Relaxed structures: Sc2BiSe

In Sc2BiSe, one Sc atom in 14 was replaced by Ti, In or Ta. All runs used one cell of 28 atoms, in which the atoms and the lattice relaxed.

Sc2BiSe (R-3m), relaxed in r2SCAN+D3(BJ)-ATM:
{"group": "R-3m", "cell": {"a": 4.003, "c": 20.054}, "sites": [["Bi", "3a", 0, 0, 0], ["Sc", "6c", 0, 0, 0.2418], ["Se", "3b", 0, 0, 0.5]]}

Sc2BiSe (R-3m), relaxed in HSE06:
{"group": "R-3m", "cell": {"a": 4.016, "c": 20.022}, "sites": [["Bi", "3a", 0, 0, 0], ["Sc", "6c", 0, 0, 0.242], ["Se", "3b", 0, 0, 0.5]]}

Sc2BiSe (R-3m), relaxed in HSEsol:
{"group": "R-3m", "cell": {"a": 3.973, "c": 19.856}, "sites": [["Bi", "3a", 0, 0, 0], ["Sc", "6c", 0, 0, 0.2416], ["Se", "3b", 0, 0, 0.5]]}

Ti substituting for Sc in Sc2BiSe (R-3m), 1 in 14, relaxed in r2SCAN:
{"group": "R3", "cell": {"a": 10.613, "c": 20.072}, "sites": [["Bi", "3a", 0, 0, 0.9979], ["Bi", "9b", 0.0503, 0.8113, 0.667], ["Bi", "9b", 0.1499, 0.4398, 0.999], ["Sc", "3a", 0, 0, 0.7577], ["Sc", "9b", 0.0424, 0.8025, 0.4261], ["Sc", "9b", 0.0521, 0.8078, 0.9098], ["Sc", "9b", 0.1418, 0.4235, 0.2429], ["Sc", "9b", 0.1473, 0.4356, 0.7592], ["Se", "3a", 0, 0, 0.5011], ["Se", "9b", 0.0468, 0.8099, 0.167], ["Se", "9b", 0.142, 0.4282, 0.5003], ["Ti", "3a", 0, 0, 0.2299]]}

Ti substituting for Sc in Sc2BiSe (R-3m), 1 in 14, relaxed in PBEsol:
{"group": "R3", "cell": {"a": 10.444, "c": 19.958}, "sites": [["Bi", "3a", 0, 0, 0.0015], ["Bi", "9b", 0.0432, 0.2254, 0.6679], ["Bi", "9b", 0.1443, 0.7162, 0.9998], ["Sc", "3a", 0, 0, 0.2403], ["Sc", "9b", 0.045, 0.2335, 0.907], ["Sc", "9b", 0.0512, 0.2425, 0.4256], ["Sc", "9b", 0.136, 0.7097, 0.2385], ["Sc", "9b", 0.1417, 0.7182, 0.7585], ["Se", "3a", 0, 0, 0.499], ["Se", "9b", 0.0474, 0.2384, 0.1663], ["Se", "9b", 0.1444, 0.7128, 0.4997], ["Ti", "3a", 0, 0, 0.7696]]}

Ti substituting for Sc in Sc2BiSe (R-3m), 1 in 14, relaxed in HSE06:
{"group": "R3", "cell": {"a": 10.597, "c": 19.94}, "sites": [["Bi", "3a", 0, 0, 0.0032], ["Bi", "9b", 0.0425, 0.2255, 0.6676], ["Bi", "9b", 0.1453, 0.7177, 0.9996], ["Sc", "3a", 0, 0, 0.2426], ["Sc", "9b", 0.0449, 0.2282, 0.9069], ["Sc", "9b", 0.0522, 0.2441, 0.4234], ["Sc", "9b", 0.1343, 0.7079, 0.241], ["Sc", "9b", 0.1407, 0.7202, 0.7562], ["Se", "3a", 0, 0, 0.4989], ["Se", "9b", 0.0469, 0.2384, 0.1664], ["Se", "9b", 0.1424, 0.7142, 0.4997], ["Ti", "3a", 0, 0, 0.7733]]}

Ti substituting for Sc in Sc2BiSe (R-3m), 1 in 14, relaxed in HSEsol:
{"group": "R3", "cell": {"a": 10.482, "c": 19.774}, "sites": [["Bi", "3a", 0, 0, 0.9972], ["Bi", "9b", 0.0508, 0.8118, 0.667], ["Bi", "9b", 0.1506, 0.4415, 0.999], ["Sc", "3a", 0, 0, 0.7579], ["Sc", "9b", 0.0413, 0.801, 0.4263], ["Sc", "9b", 0.0531, 0.8075, 0.91], ["Sc", "9b", 0.1416, 0.4228, 0.2428], ["Sc", "9b", 0.1486, 0.4372, 0.7597], ["Se", "3a", 0, 0, 0.5011], ["Se", "9b", 0.047, 0.8097, 0.167], ["Se", "9b", 0.142, 0.4282, 0.5003], ["Ti", "3a", 0, 0, 0.2276]]}

In substituting for Sc in Sc2BiSe (R-3m), 1 in 14, relaxed in r2SCAN:
{"group": "R3", "cell": {"a": 10.831, "c": 20.007}, "sites": [["Bi", "3a", 0, 0, 0.0024], ["Bi", "9b", 0.0501, 0.8117, 0.6681], ["Bi", "9b", 0.1377, 0.4149, 0.9993], ["In", "3a", 0, 0, 0.2472], ["Sc", "3a", 0, 0, 0.7575], ["Sc", "9b", 0.038, 0.8066, 0.9093], ["Sc", "9b", 0.0595, 0.8226, 0.419], ["Sc", "9b", 0.1467, 0.4315, 0.2434], ["Sc", "9b", 0.1512, 0.4339, 0.7624], ["Se", "3a", 0, 0, 0.4988], ["Se", "9b", 0.0527, 0.7888, 0.163], ["Se", "9b", 0.1385, 0.429, 0.5003]]}

In substituting for Sc in Sc2BiSe (R-3m), 1 in 14, relaxed in PBEsol:
{"group": "R3", "cell": {"a": 10.668, "c": 19.834}, "sites": [["Bi", "3a", 0, 0, 0.0022], ["Bi", "9b", 0.0508, 0.8112, 0.6682], ["Bi", "9b", 0.1369, 0.4121, 0.9991], ["In", "3a", 0, 0, 0.2477], ["Sc", "3a", 0, 0, 0.7589], ["Sc", "9b", 0.0369, 0.8071, 0.9067], ["Sc", "9b", 0.0614, 0.8247, 0.4203], ["Sc", "9b", 0.1474, 0.4329, 0.2417], ["Sc", "9b", 0.1522, 0.4353, 0.7649], ["Se", "3a", 0, 0, 0.4984], ["Se", "9b", 0.0528, 0.7899, 0.1634], ["Se", "9b", 0.1376, 0.4285, 0.4999]]}

In substituting for Sc in Sc2BiSe (R-3m), 1 in 14, relaxed in HSE06:
{"group": "R3", "cell": {"a": 10.823, "c": 19.847}, "sites": [["Bi", "3a", 0, 0, 0.9974], ["Bi", "9b", 0.0581, 0.2527, 0.668], ["Bi", "9b", 0.146, 0.7187, 0.9979], ["In", "3a", 0, 0, 0.755], ["Sc", "3a", 0, 0, 0.2424], ["Sc", "9b", 0.0491, 0.2298, 0.9027], ["Sc", "9b", 0.0501, 0.2353, 0.4226], ["Sc", "9b", 0.1393, 0.7027, 0.7574], ["Sc", "9b", 0.1586, 0.7289, 0.2487], ["Se", "3a", 0, 0, 0.5011], ["Se", "9b", 0.042, 0.2383, 0.1663], ["Se", "9b", 0.1178, 0.7198, 0.5043]]}

In substituting for Sc in Sc2BiSe (R-3m), 1 in 14, relaxed in HSEsol:
{"group": "R3", "cell": {"a": 10.72, "c": 19.629}, "sites": [["Bi", "3a", 0, 0, 0.9974], ["Bi", "9b", 0.0583, 0.2524, 0.6683], ["Bi", "9b", 0.1457, 0.7188, 0.9977], ["In", "3a", 0, 0, 0.7551], ["Sc", "3a", 0, 0, 0.2423], ["Sc", "9b", 0.0485, 0.2293, 0.9023], ["Sc", "9b", 0.0498, 0.2348, 0.4229], ["Sc", "9b", 0.1395, 0.7026, 0.7579], ["Sc", "9b", 0.1591, 0.7292, 0.2484], ["Se", "3a", 0, 0, 0.5012], ["Se", "9b", 0.042, 0.2383, 0.1664], ["Se", "9b", 0.1183, 0.7197, 0.5041]]}

Ta substituting for Sc in Sc2BiSe (R-3m), 1 in 14, relaxed in r2SCAN:
{"group": "R3", "cell": {"a": 10.639, "c": 19.984}, "sites": [["Bi", "3a", 0, 0, 0.9972], ["Bi", "9b", 0.0515, 0.8114, 0.6677], ["Bi", "9b", 0.1524, 0.442, 0.9976], ["Sc", "3a", 0, 0, 0.7574], ["Sc", "9b", 0.0449, 0.8045, 0.4255], ["Sc", "9b", 0.0513, 0.8074, 0.9099], ["Sc", "9b", 0.1419, 0.4244, 0.2438], ["Sc", "9b", 0.1545, 0.4419, 0.7622], ["Se", "3a", 0, 0, 0.5012], ["Se", "9b", 0.0496, 0.8057, 0.1669], ["Se", "9b", 0.1404, 0.428, 0.5002], ["Ta", "3a", 0, 0, 0.223]]}

Ta substituting for Sc in Sc2BiSe (R-3m), 1 in 14, relaxed in PBEsol:
{"group": "R3", "cell": {"a": 10.459, "c": 19.916}, "sites": [["Bi", "3a", 0, 0, 0.0022], ["Bi", "9b", 0.0436, 0.2242, 0.6684], ["Bi", "9b", 0.1443, 0.7169, 0.9993], ["Sc", "3a", 0, 0, 0.2404], ["Sc", "9b", 0.0459, 0.2293, 0.9051], ["Sc", "9b", 0.0511, 0.2424, 0.4251], ["Sc", "9b", 0.1374, 0.7116, 0.2385], ["Sc", "9b", 0.141, 0.7179, 0.7586], ["Se", "3a", 0, 0, 0.4987], ["Se", "9b", 0.046, 0.2384, 0.1662], ["Se", "9b", 0.1411, 0.7149, 0.5002], ["Ta", "3a", 0, 0, 0.7742]]}

Ta substituting for Sc in Sc2BiSe (R-3m), 1 in 14, relaxed in r2SCAN+D3(BJ)-ATM:
{"group": "R3", "cell": {"a": 10.581, "c": 19.902}, "sites": [["Bi", "3a", 0, 0, 0.0027], ["Bi", "9b", 0.0438, 0.2249, 0.6689], ["Bi", "9b", 0.1448, 0.7181, 0.999], ["Sc", "3a", 0, 0, 0.2423], ["Sc", "9b", 0.0459, 0.2256, 0.9048], ["Sc", "9b", 0.0509, 0.2422, 0.4232], ["Sc", "9b", 0.1379, 0.7118, 0.2409], ["Sc", "9b", 0.1407, 0.7177, 0.7569], ["Se", "3a", 0, 0, 0.4988], ["Se", "9b", 0.0458, 0.2387, 0.1664], ["Se", "9b", 0.1391, 0.716, 0.4999], ["Ta", "3a", 0, 0, 0.7764]]}

Ta substituting for Sc in Sc2BiSe (R-3m), 1 in 14, relaxed in HSE06:
{"group": "R3", "cell": {"a": 10.624, "c": 19.866}, "sites": [["Bi", "3a", 0, 0, 0.9966], ["Bi", "9b", 0.0523, 0.8119, 0.6679], ["Bi", "9b", 0.1528, 0.4428, 0.9974], ["Sc", "3a", 0, 0, 0.7572], ["Sc", "9b", 0.0449, 0.8041, 0.4249], ["Sc", "9b", 0.0517, 0.8071, 0.9104], ["Sc", "9b", 0.1418, 0.4243, 0.2442], ["Sc", "9b", 0.1562, 0.4436, 0.7627], ["Se", "3a", 0, 0, 0.5011], ["Se", "9b", 0.0502, 0.8048, 0.1669], ["Se", "9b", 0.1404, 0.428, 0.5002], ["Ta", "3a", 0, 0, 0.2213]]}

Ta substituting for Sc in Sc2BiSe (R-3m), 1 in 14, relaxed in HSEsol:
{"group": "R3", "cell": {"a": 10.505, "c": 19.711}, "sites": [["Bi", "3a", 0, 0, 0.9969], ["Bi", "9b", 0.0517, 0.8117, 0.6677], ["Bi", "9b", 0.1525, 0.4426, 0.9978], ["Sc", "3a", 0, 0, 0.7578], ["Sc", "9b", 0.0448, 0.8039, 0.4258], ["Sc", "9b", 0.0514, 0.8071, 0.9099], ["Sc", "9b", 0.142, 0.4243, 0.2435], ["Sc", "9b", 0.1541, 0.4416, 0.7621], ["Se", "3a", 0, 0, 0.5011], ["Se", "9b", 0.0496, 0.8057, 0.1667], ["Se", "9b", 0.1405, 0.4281, 0.5004], ["Ta", "3a", 0, 0, 0.2228]]}
